Relaxed structures: InGaAl4As6

One point defect at a time was put into InGaAl4As6: Ga-on-Al antisite (site 2 of 4); In-on-Al antisite (site 2 of 4); Ga-on-As antisite (site 5 of 6). The perfect cell has 24 atoms. Its lattice was held, and the atoms relaxed.

InGaAl4As6 (Pm), relaxed in r2SCAN+D4:
{"group": "Pm", "cell": {"a": 7.019, "b": 4.049, "c": 9.912, "beta": 90.04}, "sites": [["Al", "1a", 0.3358, 0, 0.3333], ["Al", "1a", 0.6642, 0, 0.6679], ["Al", "1b", 0.1701, 0.5, 0.6606], ["Al", "1b", 0.83, 0.5, 0.34], ["As", "1a", 0.0012, 0, 0.735], ["As", "1a", 0.3477, 0, 0.0867], ["As", "1a", 0.6642, 0, 0.4208], ["As", "1b", 0.1681, 0.5, 0.412], ["As", "1b", 0.4997, 0.5, 0.7512], ["As", "1b", 0.8184, 0.5, 0.0942], ["Ga", "1b", 0.5, 0.5, 0.0001], ["In", "1a", 0.0006, 0, 0.9983]]}

A neutral Ga-on-Al antisite (site 2 of 4) in InGaAl4As6 (Pm), 24-atom cell, relaxed in r2SCAN:
24
Lattice="0 8.1237 0 7.044 4.0619 -0.0049 0.007 4.0619 -9.9456" pbc="T T T"
As 2.459 8.124 -9.087
As 2.454 12.186 -9.085
As 5.772 10.155 -9.013
As 5.772 14.216 -9.013
Al 5.852 6.091 -6.568
Al 2.37 8.124 -6.633
Al 5.852 10.156 -6.568
Al 2.37 12.186 -6.633
As 1.188 6.093 -5.849
As 4.684 8.124 -5.769
As 1.188 10.154 -5.849
As 4.682 12.186 -5.764
Al 1.196 6.094 -3.378
Al 1.196 10.153 -3.378
Al 4.684 4.062 -3.309
Ga 4.678 8.124 -3.31
As 0.01 4.062 -2.629
As 0.01 8.124 -2.633
As 3.519 6.09 -2.477
As 3.519 10.157 -2.477
In 0.006 4.062 -0.013
Ga 3.524 6.095 -0.002
In 0.003 8.124 -0.015
Ga 3.524 10.152 -0.002

A neutral Ga-on-Al antisite (site 2 of 4) in InGaAl4As6 (Pm), 24-atom cell, relaxed in PBEsol:
24
Lattice="0 8.1163 0 7.0325 4.0581 -0.0021 0.003 4.0581 -9.9288" pbc="T T T"
As 2.451 8.116 -9.075
As 2.447 12.174 -9.073
As 5.76 10.145 -8.998
As 5.76 14.204 -8.998
Al 5.84 6.086 -6.553
Al 2.364 8.116 -6.622
Al 5.84 10.146 -6.553
Al 2.363 12.174 -6.622
As 1.184 6.088 -5.84
As 4.674 8.116 -5.755
As 1.184 10.145 -5.84
As 4.672 12.174 -5.752
Al 1.194 6.088 -3.37
Al 1.194 10.145 -3.37
Al 4.674 4.058 -3.298
Ga 4.668 8.116 -3.301
As 0.006 4.058 -2.622
As 0.009 8.116 -2.626
As 3.513 6.087 -2.47
As 3.513 10.146 -2.47
In 0.006 4.058 -0.011
Ga 3.518 6.09 -0.002
In 0.005 8.116 -0.014
Ga 3.518 10.143 -0.002

A neutral In-on-Al antisite (site 2 of 4) in InGaAl4As6 (Pm), 24-atom cell, relaxed in r2SCAN:
24
Lattice="0 8.1237 0 7.044 4.0619 -0.0049 0.007 4.0619 -9.9456" pbc="T T T"
Ga 3.519 6.104 -9.912
Ga 3.519 10.143 -9.912
As 2.442 8.124 -9.056
As 2.449 12.186 -9.077
As 5.778 10.167 -9.035
As 5.778 14.204 -9.035
Al 5.864 6.075 -6.598
Al 2.356 8.124 -6.632
Al 5.864 10.172 -6.598
Al 2.371 12.186 -6.627
As 4.695 8.124 -5.909
As 1.19 6.093 -5.843
As 1.19 10.154 -5.843
As 4.685 12.186 -5.762
Al 1.201 6.097 -3.377
Al 1.201 10.15 -3.377
Al 4.683 4.062 -3.304
In 4.668 8.124 -3.312
As 0.113 4.062 -2.613
As 0.01 8.124 -2.633
As 3.466 6.001 -2.423
As 3.466 10.246 -2.423
In 0.02 4.062 -0.026
In 0.001 8.124 -0.015

A neutral In-on-Al antisite (site 2 of 4) in InGaAl4As6 (Pm), 24-atom cell, relaxed in PBEsol:
24
Lattice="0 8.1163 0 7.0325 4.0581 -0.0021 0.003 4.0581 -9.9288" pbc="T T T"
Ga 3.509 6.098 -9.894
Ga 3.509 10.134 -9.894
As 2.442 12.174 -9.065
As 2.435 8.116 -9.044
As 5.767 10.159 -9.02
As 5.767 14.19 -9.02
Al 5.853 6.068 -6.583
Al 2.348 8.116 -6.62
Al 5.853 10.165 -6.583
Al 2.364 12.174 -6.616
As 4.685 8.116 -5.898
As 1.186 6.087 -5.834
As 1.186 10.146 -5.834
As 4.674 12.174 -5.749
Al 1.198 6.093 -3.37
Al 1.198 10.139 -3.37
Al 4.674 4.058 -3.293
In 4.656 8.116 -3.307
As 0.107 4.058 -2.61
As 0.009 8.116 -2.623
As 3.46 5.998 -2.415
As 3.46 10.234 -2.415
In 0.022 4.058 -0.028
In 0.002 8.116 -0.012

A neutral Ga-on-As antisite (site 5 of 6) in InGaAl4As6 (Pm), 24-atom cell, spin-polarized, relaxed in r2SCAN:
24
Lattice="0 8.1237 0 7.044 4.0619 -0.0049 0.007 4.0619 -9.9456" pbc="T T T"
In 0.01 4.079 -9.937
In 0.01 8.106 -9.937
As 2.48 8.143 -9.128
As 2.48 12.166 -9.128
As 5.755 10.155 -8.985
As 5.778 14.217 -9.017
Al 2.389 8.144 -6.703
Al 2.389 12.165 -6.703
Al 5.855 6.093 -6.583
Al 5.807 10.155 -6.574
Ga 1.208 6.093 -5.767
As 4.681 8.106 -5.753
As 1.185 10.155 -5.845
As 4.681 12.203 -5.753
Al 1.192 10.155 -3.362
Al 4.678 4.066 -3.297
Al 1.168 6.093 -3.317
Al 4.678 8.12 -3.297
As 7.036 8.105 -2.6
As 7.036 12.204 -2.6
As 3.519 6.093 -2.498
As 3.52 10.155 -2.488
Ga 3.55 6.093 -0.065
Ga 3.534 10.155 -0.016

A neutral Ga-on-As antisite (site 5 of 6) in InGaAl4As6 (Pm), 24-atom cell, spin-polarized, relaxed in PBEsol:
24
Lattice="0 8.1163 0 7.0325 4.0581 -0.0021 0.003 4.0581 -9.9288" pbc="T T T"
In 0.007 4.079 -9.917
In 0.007 8.096 -9.917
As 2.475 8.137 -9.117
As 2.475 12.153 -9.117
As 5.741 10.145 -8.963
As 5.768 14.203 -9.002
Al 2.38 8.132 -6.693
Al 2.38 12.159 -6.693
Al 5.844 6.087 -6.567
Al 5.804 10.145 -6.549
Ga 1.209 6.087 -5.762
As 1.184 10.145 -5.837
As 4.668 8.099 -5.742
As 4.668 12.191 -5.742
Al 1.189 10.145 -3.357
Al 4.666 4.062 -3.288
Al 1.159 6.087 -3.314
Al 4.666 8.112 -3.288
As 7.023 8.097 -2.588
As 7.023 12.194 -2.588
As 3.505 6.087 -2.497
As 3.513 10.145 -2.479
Ga 3.546 6.087 -0.07
Ga 3.528 10.145 -0.015

A neutral Ga-on-As antisite (site 5 of 6) in InGaAl4As6 (Pm), 24-atom cell, spin-polarized, relaxed in r2SCAN+D4:
24
Lattice="0 8.0973 0 7.0186 4.0486 -0.0025 0.0035 4.0486 -9.9119" pbc="T T T"
In 0.007 4.066 -9.905
In 0.007 8.08 -9.905
As 2.467 8.116 -9.095
As 2.467 12.127 -9.095
As 5.729 10.122 -8.953
As 5.754 14.17 -8.983
Al 2.376 8.117 -6.678
Al 2.376 12.126 -6.678
Al 5.83 6.073 -6.556
Al 5.788 10.122 -6.549
As 1.177 10.122 -5.825
Ga 1.199 6.073 -5.747
As 4.66 8.081 -5.732
As 4.66 12.162 -5.732
Al 1.188 10.122 -3.351
Al 4.66 4.052 -3.284
Al 1.169 6.073 -3.306
Al 4.66 8.094 -3.284
As 7.012 8.08 -2.591
As 7.012 12.164 -2.591
As 3.508 6.073 -2.487
As 3.507 10.122 -2.477
Ga 3.535 6.073 -0.063
Ga 3.521 10.122 -0.015
